Relaxed structures: Ag6SiSO8

In Ag6SiSO8, a fraction x of the Si atoms was replaced by Ge. Every composition used one cell of 32 atoms with 2 of these sites, and the atoms and the lattice relaxed.

Ag6SiSO8 (I41/amd), relaxed in r2SCAN (VASP):
{"group": "I4_1/amd", "origin": 2, "cell": {"a": 6.926, "c": 18.061}, "sites": [["Ag", "8e", 0, 0.25, 0.1088], ["Ag", "16f", 0.2073, 0, 0], ["O", "16h", 0, 0.0539, 0.8236], ["O", "16h", 0, 0.0751, 0.4222], ["S", "4b", 0, 0.25, 0.375], ["Si", "4a", 0, 0.25, 0.875]]}

Ag6SiSO8 (I41/amd), relaxed in PBEsol (Quantum ESPRESSO):
{"group": "I4_1/amd", "origin": 2, "cell": {"a": 6.853, "c": 18.025}, "sites": [["Ag", "8e", 0, 0.25, 0.1055], ["Ag", "16f", 0.2062, 0, 0], ["O", "16h", 0, 0.0499, 0.8236], ["O", "16h", 0, 0.0717, 0.4228], ["S", "4b", 0, 0.25, 0.375], ["Si", "4a", 0, 0.25, 0.875]]}

Ag12SiGeS2O16 (I-4m2), relaxed in PBEsol (Quantum ESPRESSO):
{"group": "I-4m2", "cell": {"a": 6.878, "c": 18.133}, "sites": [["Ag", "4e", 0, 0, 0.2705], ["Ag", "4f", 0, 0.5, 0.02], ["Ag", "16j", 0.2074, 0.2481, 0.3761], ["Ge", "2c", 0, 0.5, 0.25], ["O", "8i", 0, 0.178, 0.9527], ["O", "8i", 0, 0.1997, 0.5509], ["O", "8i", 0, 0.2861, 0.1952], ["O", "8i", 0, 0.3225, 0.7976], ["S", "2a", 0, 0, 0], ["S", "2d", 0, 0.5, 0.75], ["Si", "2b", 0, 0, 0.5]]}
